Crystal record: Ti2W2AlC3 (P63mc)

The starting structure is that of Ta4AlC3 (P6_3/mmc), with Ta replaced by equal parts of Ti and W in one ordered arrangement.

r2SCAN: meta-GGA DFT (our DFT code), gave the structure
PBEsol: plane-wave DFT (our DFT code), relaxed for itself
PET-MAD-S 1.6: machine-learned potential, relaxed for itself
HSE06: hybrid DFT (our DFT code), relaxed for itself

Computing times, on virtual CPUs of a shared AMD EPYC server
Method | k-points | One run
r2SCAN (our DFT code) | 11×11×1 | 43 s on 1 CPU
r2SCAN (VASP) | 11×11×1 | not given
PBEsol (our DFT code) | 11×11×1 | 29 s on 1 CPU
rMS-RPBEl (VASP) | 11×11×1 | not given
TPSS (VASP) | 11×11×1 | not given
HSE06 (our DFT code) | 10×10×1 | 68 s on 4 CPUs
PET-MAD-S 1.6 | n/a | under 1 s on 1 CPU
One run is the wall time to compute the 16-atom cell from scratch, at fixed geometry with those k-points, plus any analysis of its bands, orbitals and charges, which differs between methods.

The formation energy's elemental references include diamond-cubic C. HSE06 tends to make a metal's bands too wide and its moments too large, so a GGA is often nearer to measurement. The density of states is a broadened average over interpolated bands, and can be 20% or more from the value at the Fermi level itself.

data_Ti2W2AlC3
_symmetry_space_group_name_H-M 'P63mc'
_symmetry_Int_Tables_number 186
_cell_length_a 3.03
_cell_length_b 3.03
_cell_length_c 23.696
_cell_angle_alpha 90
_cell_angle_beta 90
_cell_angle_gamma 120
loop_
_atom_site_label
_atom_site_fract_x
_atom_site_fract_y
_atom_site_fract_z
C1 0.6667 0.3333 0.3929
C2 0.6667 0.3333 0.1088
C3 0 0 0.0002
Al1 0.3333 0.6667 0.2509
Ti1 0 0 0.1549
Ti2 0.3333 0.6667 0.4453
W1 0 0 0.3424
W2 0.3333 0.6667 0.0547

At 0 K, PBEsol finds no imaginary vibration at the zone centre, though PET-MAD-S 1.6 finds it unstable, with imaginary vibration in a supercell of 64 atoms (down to 117i cm⁻¹).

Property | r2SCAN | PBEsol | PET-MAD-S 1.6 | HSE06
Formation energy (eV/atom) | −0.583 | −0.561 | −0.534 | −0.571
Bulk modulus (GPa) | n/a | 238 | 199 | 246
Density of states within 0.4 eV of E_F (states/eV per atom) | 0.28 | 0.28 | n/a | 0.21
Shear modulus (GPa) | n/a | 172 | 127 | 180